Relaxed structures: Co2Ni3Ag

Biaxial strain was applied to Co2Ni3Ag in the (001) plane. Positive strain is tensile. The atoms and the rest of the lattice relaxed, so that the only stress is the imposed one.

Co2Ni3Ag (P4/mmm), -1.5% biaxial strain in the (001) plane, spin-polarized, relaxed in r2SCAN:
{"group": "P4/mmm", "cell": {"a": 2.533, "c": 10.874}, "sites": [["Ag", "1b", 0, 0, 0.5], ["Co", "2g", 0, 0, 0.1584], ["Ni", "1c", 0.5, 0.5, 0], ["Ni", "2h", 0.5, 0.5, 0.3075]]}

Co2Ni3Ag (P4/mmm), -1.5% biaxial strain in the (001) plane, spin-polarized, relaxed in PBEsol:
{"group": "P4/mmm", "cell": {"a": 2.505, "c": 10.845}, "sites": [["Ag", "1b", 0, 0, 0.5], ["Co", "2g", 0, 0, 0.1586], ["Ni", "1c", 0.5, 0.5, 0], ["Ni", "2h", 0.5, 0.5, 0.3092]]}

Co2Ni3Ag (P4/mmm), -1.5% biaxial strain in the (001) plane, spin-polarized, relaxed in HSE06:
{"group": "P4/mmm", "cell": {"a": 2.652, "c": 10.721}, "sites": [["Ag", "1b", 0, 0, 0.5], ["Co", "2g", 0, 0, 0.1588], ["Ni", "1c", 0.5, 0.5, 0], ["Ni", "2h", 0.5, 0.5, 0.3083]]}

Co2Ni3Ag (P4/mmm), -0.75% biaxial strain in the (001) plane, spin-polarized, relaxed in r2SCAN:
{"group": "P4/mmm", "cell": {"a": 2.552, "c": 10.772}, "sites": [["Ag", "1b", 0, 0, 0.5], ["Co", "2g", 0, 0, 0.1583], ["Ni", "1c", 0.5, 0.5, 0], ["Ni", "2h", 0.5, 0.5, 0.3072]]}

Co2Ni3Ag (P4/mmm), -0.75% biaxial strain in the (001) plane, spin-polarized, relaxed in PBEsol:
{"group": "P4/mmm", "cell": {"a": 2.524, "c": 10.747}, "sites": [["Ag", "1b", 0, 0, 0.5], ["Co", "2g", 0, 0, 0.1587], ["Ni", "1c", 0.5, 0.5, 0], ["Ni", "2h", 0.5, 0.5, 0.3089]]}

Co2Ni3Ag (P4/mmm), -0.75% biaxial strain in the (001) plane, spin-polarized, relaxed in HSE06:
{"group": "P4/mmm", "cell": {"a": 2.673, "c": 10.645}, "sites": [["Ag", "1b", 0, 0, 0.5], ["Co", "2g", 0, 0, 0.157], ["Ni", "1c", 0.5, 0.5, 0], ["Ni", "2h", 0.5, 0.5, 0.3087]]}

Co2Ni3Ag (P4/mmm), +0.75% biaxial strain in the (001) plane, spin-polarized, relaxed in r2SCAN:
{"group": "P4/mmm", "cell": {"a": 2.591, "c": 10.567}, "sites": [["Ag", "1b", 0, 0, 0.5], ["Co", "2g", 0, 0, 0.1582], ["Ni", "1c", 0.5, 0.5, 0], ["Ni", "2h", 0.5, 0.5, 0.3068]]}

Co2Ni3Ag (P4/mmm), +0.75% biaxial strain in the (001) plane, spin-polarized, relaxed in PBEsol:
{"group": "P4/mmm", "cell": {"a": 2.562, "c": 10.544}, "sites": [["Ag", "1b", 0, 0, 0.5], ["Co", "2g", 0, 0, 0.1587], ["Ni", "1c", 0.5, 0.5, 0], ["Ni", "2h", 0.5, 0.5, 0.3082]]}

Co2Ni3Ag (P4/mmm), +0.75% biaxial strain in the (001) plane, spin-polarized, relaxed in HSE06:
{"group": "P4/mmm", "cell": {"a": 2.713, "c": 10.481}, "sites": [["Ag", "1b", 0, 0, 0.5], ["Co", "2g", 0, 0, 0.1585], ["Ni", "1c", 0.5, 0.5, 0], ["Ni", "2h", 0.5, 0.5, 0.3087]]}

Co2Ni3Ag (P4/mmm), +1.5% biaxial strain in the (001) plane, spin-polarized, relaxed in r2SCAN:
{"group": "P4/mmm", "cell": {"a": 2.61, "c": 10.465}, "sites": [["Ag", "1b", 0, 0, 0.5], ["Co", "2g", 0, 0, 0.1581], ["Ni", "1c", 0.5, 0.5, 0], ["Ni", "2h", 0.5, 0.5, 0.3066]]}

Co2Ni3Ag (P4/mmm), +1.5% biaxial strain in the (001) plane, spin-polarized, relaxed in PBEsol:
{"group": "P4/mmm", "cell": {"a": 2.581, "c": 10.441}, "sites": [["Ag", "1b", 0, 0, 0.5], ["Co", "2g", 0, 0, 0.1587], ["Ni", "1c", 0.5, 0.5, 0], ["Ni", "2h", 0.5, 0.5, 0.3079]]}

Co2Ni3Ag (P4/mmm), +1.5% biaxial strain in the (001) plane, other dimensions held, spin-polarized, relaxed in r2SCAN:
{"group": "P4/mmm", "cell": {"a": 2.61, "c": 10.671}, "sites": [["Ag", "1b", 0, 0, 0.5], ["Co", "2g", 0, 0, 0.1578], ["Ni", "1c", 0.5, 0.5, 0], ["Ni", "2h", 0.5, 0.5, 0.3058]]}

Co2Ni3Ag (P4/mmm), +1.5% biaxial strain in the (001) plane, other dimensions held, spin-polarized, relaxed in PBEsol:
{"group": "P4/mmm", "cell": {"a": 2.581, "c": 10.646}, "sites": [["Ag", "1b", 0, 0, 0.5], ["Co", "2g", 0, 0, 0.1585], ["Ni", "1c", 0.5, 0.5, 0], ["Ni", "2h", 0.5, 0.5, 0.3072]]}

Co2Ni3Ag (P4/mmm), +1.5% biaxial strain in the (001) plane, other dimensions held, spin-polarized, relaxed in HSE06:
{"group": "P4/mmm", "cell": {"a": 2.733, "c": 10.617}, "sites": [["Ag", "1b", 0, 0, 0.5], ["Co", "2g", 0, 0, 0.1584], ["Ni", "1c", 0.5, 0.5, 0], ["Ni", "2h", 0.5, 0.5, 0.3081]]}
